Relaxed structures: CuGaO2

In CuGaO2, every Ga atom was replaced by Al, Sc or In. Each began in the structure of CuGaO2, and the atoms and the lattice relaxed within its symmetry.

CuInO2 (P63/mmc), relaxed in LDA (GPAW):
{"group": "P6_3/mmc", "cell": {"a": 3.264, "c": 11.434}, "sites": [["Cu", "2c", "1/3", "2/3", 0.25], ["In", "2a", 0, 0, 0], ["O", "4f", "1/3", "2/3", 0.0918]]}

CuInO2 (P63/mmc), held on the lattice of CuGaO2, relaxed in PBEsol (Quantum ESPRESSO):
{"group": "P6_3/mmc", "cell": {"a": 2.969, "c": 11.422}, "sites": [["Cu", "2c", "1/3", "2/3", 0.25], ["In", "2a", 0, 0, 0], ["O", "4f", "1/3", "2/3", 0.0978]]}

CuInO2 (P63/mmc), held on the lattice of CuGaO2, relaxed in LDA (GPAW):
{"group": "P6_3/mmc", "cell": {"a": 2.961, "c": 11.371}, "sites": [["Cu", "2c", "1/3", "2/3", 0.25], ["In", "2a", 0, 0, 0], ["O", "4f", "1/3", "2/3", 0.0976]]}
